Relaxed structures: W

In pure W, one W atom in 32 was replaced by Ti, Cr or Hf. All runs used one cell of 32 atoms, in which the atoms and the lattice relaxed.

Cr substituting for W in W (Im-3m), 1 in 32, relaxed in PBE:
{"group": "Fm-3m", "cell": {"a": 12.702}, "sites": [["Cr", "4a", 0, 0, 0], ["W", "4b", 0, 0, 0.5], ["W", "8c", 0.25, 0.25, 0.25], ["W", "24d", 0, 0.25, 0.25], ["W", "24e", 0, 0, 0.2489], ["W", "32f", 0.1238, 0.1238, 0.1238], ["W", "32f", 0.1252, 0.1252, 0.3748]]}

Hf substituting for W in W (Im-3m), 1 in 32, relaxed in PBE:
{"group": "Fm-3m", "cell": {"a": 12.764}, "sites": [["Hf", "4a", 0, 0, 0], ["W", "4b", 0, 0, 0.5], ["W", "8c", 0.25, 0.25, 0.25], ["W", "24d", 0, 0.25, 0.25], ["W", "24e", 0, 0, 0.2505], ["W", "32f", 0.1245, 0.1245, 0.3755], ["W", "32f", 0.1268, 0.1268, 0.1268]]}
